Relaxed structures: WTe2

In a sheet of WTe2, one Te atom in 24 was replaced by S, Sb or Bi. All runs used one cell of 36 atoms, in which the atoms and the in-plane lattice relaxed.

A sheet of WTe2, relaxed in r2SCAN:
36
Lattice="0 12.3344 0 -10.6819 -6.1672 0 0 0 16.6636" pbc="T T F"
Te -8.902 -5.139 6.539
Te -7.121 -2.056 6.539
Te -3.561 -2.056 6.539
Te -8.902 1.028 6.539
Te -5.341 1.028 6.539
Te -1.78 1.028 6.539
Te -7.121 4.111 6.539
Te -3.561 4.111 6.539
Te 0 4.111 6.539
Te -5.341 7.195 6.539
Te -1.78 7.195 6.539
Te 0 10.279 6.539
W -8.902 -3.084 8.332
W -5.341 -3.084 8.332
W -7.121 0 8.332
W -3.561 0 8.332
W 0 0 8.332
W -8.902 3.084 8.332
W -5.341 3.084 8.332
W -1.78 3.084 8.332
W -7.121 6.167 8.332
W -3.561 6.167 8.332
W 0 6.167 8.332
W -1.78 9.251 8.332
Te -8.902 -5.139 10.125
Te -7.121 -2.056 10.125
Te -3.561 -2.056 10.125
Te -8.902 1.028 10.125
Te -5.341 1.028 10.125
Te -1.78 1.028 10.125
Te -7.121 4.111 10.125
Te -3.561 4.111 10.125
Te 0 4.111 10.125
Te -5.341 7.195 10.125
Te -1.78 7.195 10.125
Te 0 10.279 10.125

S substituting for Te in a sheet of WTe2, 1 in 24, relaxed in r2SCAN:
36
Lattice="0 12.2727 0 -10.6285 -6.1363 0 0 0 16.6636" pbc="T T F"
Te -8.857 -5.114 6.384
Te -3.538 -2.043 6.544
Te -8.857 1.017 6.544
Te -3.548 4.094 6.544
Te -10.626 -2.046 6.556
Te -7.088 -2.046 6.556
Te -5.314 1.023 6.577
Te -1.769 1.021 6.556
Te -7.085 4.094 6.556
Te -5.316 7.157 6.556
Te -1.771 7.159 6.577
Te -0.001 10.23 6.556
W -10.536 -6.083 8.307
W -8.857 -3.175 8.307
W -5.305 -3.063 8.345
W -8.857 3.058 8.345
W -1.78 3.073 8.345
W -7.178 6.19 8.307
W -10.607 0.001 8.361
W -7.107 0.001 8.361
W -3.533 -0.019 8.361
W -5.303 3.086 8.361
W -3.553 6.118 8.361
W -1.782 9.222 8.361
S -8.857 -5.114 9.738
Te -10.593 -2.092 10.127
Te -7.121 -2.092 10.127
Te -1.713 1.015 10.127
Te -10.606 4.145 10.127
Te -7.108 4.145 10.127
Te -5.373 7.151 10.127
Te -3.55 -2.05 10.171
Te -8.857 1.031 10.171
Te -5.314 1.023 10.151
Te -3.536 4.087 10.171
Te -1.771 7.159 10.151

S substituting for Te in a sheet of WTe2, 1 in 24, relaxed in PBEsol:
36
Lattice="0 12.0528 0 -10.438 -6.0264 0 0 0 16.6636" pbc="T T F"
Te -8.698 -5.022 6.383
Te -10.435 -2.009 6.537
Te -6.961 -2.009 6.537
Te -3.474 -2.006 6.528
Te -8.698 0.998 6.528
Te -1.739 1.002 6.537
Te -6.957 4.02 6.537
Te -3.484 4.021 6.528
Te -5.22 7.028 6.537
Te -0.001 10.046 6.537
Te -5.219 1.004 6.554
Te -1.74 7.031 6.554
W -10.355 -5.979 8.313
W -8.698 -3.109 8.313
W -5.212 -3.009 8.344
W -8.698 3.005 8.344
W -1.747 3.017 8.344
W -7.042 6.074 8.313
W -10.422 0.001 8.36
W -6.974 0.001 8.36
W -3.472 -0.014 8.36
W -5.211 3.026 8.36
W -3.487 6.013 8.36
W -1.748 9.053 8.36
S -8.698 -5.022 9.755
Te -10.405 -2.05 10.146
Te -6.991 -2.05 10.146
Te -1.687 0.997 10.146
Te -10.418 4.067 10.146
Te -6.978 4.067 10.146
Te -5.271 7.023 10.146
Te -3.487 -2.013 10.184
Te -8.698 1.013 10.184
Te -5.219 1.004 10.17
Te -3.472 4.013 10.184
Te -1.74 7.031 10.17

Sb substituting for Te in a sheet of WTe2, 1 in 24, relaxed in r2SCAN:
36
Lattice="0 12.3206 0 -10.6699 -6.1603 0 0 0 16.6636" pbc="T T F"
Te -8.892 -5.134 6.498
Te -7.114 -2.055 6.536
Te -3.555 -2.053 6.541
Te -8.892 1.025 6.541
Te -5.335 1.027 6.537
Te -1.777 1.027 6.536
Te -7.114 4.108 6.536
Te -3.558 4.108 6.541
Te 0.001 4.105 6.536
Te -5.337 7.187 6.536
Te -1.778 7.187 6.537
Te 0.001 10.268 6.536
W -10.634 -6.139 8.319
W -8.892 -3.122 8.319
W -5.336 -3.081 8.331
W -7.11 -0.002 8.333
W -3.556 0.004 8.333
W -8.892 3.082 8.331
W -5.338 3.079 8.333
W -1.777 3.079 8.331
W -7.15 6.181 8.319
W -3.557 6.164 8.333
W -0.003 6.158 8.333
W -1.775 9.239 8.333
Te -10.654 -2.074 10.121
Te -7.13 -2.074 10.121
Te -3.557 -2.054 10.126
Te -8.892 1.027 10.126
Te -5.335 1.027 10.132
Te -1.752 1.023 10.121
Te -10.66 4.131 10.121
Te -7.123 4.131 10.121
Te -3.556 4.107 10.126
Te -5.361 7.183 10.121
Te -1.778 7.187 10.132
Sb -8.892 -5.134 10.222

Sb substituting for Te in a sheet of WTe2, 1 in 24, relaxed in PBEsol:
36
Lattice="0 12.0877 0 -10.4683 -6.0439 0 0 0 16.6636" pbc="T T F"
Te -8.724 -5.037 6.464
Te -10.46 -2.015 6.517
Te -6.987 -2.015 6.517
Te -3.493 -2.017 6.529
Te -8.724 1.012 6.529
Te -5.234 1.007 6.515
Te -1.741 1.001 6.517
Te -6.975 4.036 6.517
Te -3.486 4.027 6.529
Te -5.238 7.045 6.517
Te -1.745 7.051 6.515
Te -0.004 10.08 6.517
W -10.419 -6.016 8.318
W -8.724 -3.079 8.318
W -5.25 -3.031 8.329
W -6.972 -0.004 8.333
W -3.489 0.008 8.333
W -8.724 3.041 8.329
W -5.241 3.018 8.333
W -1.728 3.013 8.329
W -0.006 6.04 8.333
W -7.028 6.072 8.318
W -3.49 6.051 8.333
W -1.738 9.062 8.333
Te -10.447 -2.036 10.14
Te -7 -2.036 10.14
Te -3.496 -2.019 10.138
Te -8.724 1.015 10.138
Te -1.715 1 10.14
Te -3.483 4.025 10.138
Te -10.46 4.058 10.14
Te -6.987 4.058 10.14
Te -5.263 7.044 10.14
Te -5.234 1.007 10.154
Te -1.745 7.051 10.154
Sb -8.724 -5.037 10.264

Bi substituting for Te in a sheet of WTe2, 1 in 24, relaxed in r2SCAN:
36
Lattice="0 12.3295 0 -10.6777 -6.1648 0 0 0 16.6636" pbc="T T F"
Te -8.898 -5.137 6.519
Te -10.674 -2.056 6.532
Te -7.123 -2.056 6.532
Te -3.561 -2.056 6.539
Te -8.898 1.029 6.539
Te -5.339 1.027 6.531
Te -1.777 1.024 6.532
Te -7.117 4.114 6.532
Te -3.558 4.109 6.539
Te -5.342 7.189 6.532
Te -1.78 7.192 6.531
Te -0.001 10.279 6.532
W -10.651 -6.149 8.319
W -8.898 -3.113 8.319
W -5.346 -3.086 8.326
W -7.114 -0.002 8.328
W -3.56 0.005 8.328
W -8.898 3.09 8.326
W -5.343 3.08 8.328
W -1.773 3.078 8.326
W -7.145 6.18 8.319
W -3.559 6.17 8.328
W -0.004 6.163 8.328
W -1.776 9.244 8.328
Te -10.666 -2.069 10.118
Te -7.13 -2.069 10.118
Te -3.562 -2.056 10.117
Te -8.898 1.03 10.117
Te -5.339 1.027 10.126
Te -1.762 1.025 10.118
Te -10.671 4.127 10.118
Te -7.125 4.127 10.118
Te -3.557 4.109 10.117
Te -5.357 7.19 10.118
Te -1.78 7.192 10.126
Bi -8.898 -5.137 10.345

Bi substituting for Te in a sheet of WTe2, 1 in 24, relaxed in PBEsol:
36
Lattice="0 12.0908 0 -10.471 -6.0454 0 0 0 16.6636" pbc="T T F"
Te -8.726 -5.038 6.475
Te -10.459 -2.015 6.514
Te -6.993 -2.015 6.514
Te -3.497 -2.019 6.523
Te -8.726 1.015 6.523
Te -5.235 1.008 6.509
Te -1.739 0.997 6.514
Te -6.975 4.041 6.514
Te -3.484 4.026 6.523
Te -5.242 7.043 6.514
Te -1.745 7.053 6.509
Te -0.006 10.086 6.514
W -10.426 -6.019 8.318
W -8.726 -3.075 8.318
W -5.254 -3.034 8.325
W -6.975 -0.001 8.328
W -3.492 0.005 8.328
W -8.726 3.045 8.325
W -5.239 3.019 8.328
W -1.726 3.012 8.325
W -0.005 6.044 8.328
W -7.026 6.072 8.318
W -3.489 6.051 8.328
W -1.742 9.064 8.328
Te -10.455 -2.03 10.136
Te -6.996 -2.03 10.136
Te -3.499 -2.02 10.132
Te -8.726 1.018 10.132
Te -5.235 1.008 10.147
Te -1.724 1.001 10.136
Te -3.482 4.025 10.132
Te -10.466 4.051 10.136
Te -6.986 4.051 10.136
Te -5.256 7.047 10.136
Te -1.745 7.053 10.147
Bi -8.726 -5.038 10.395
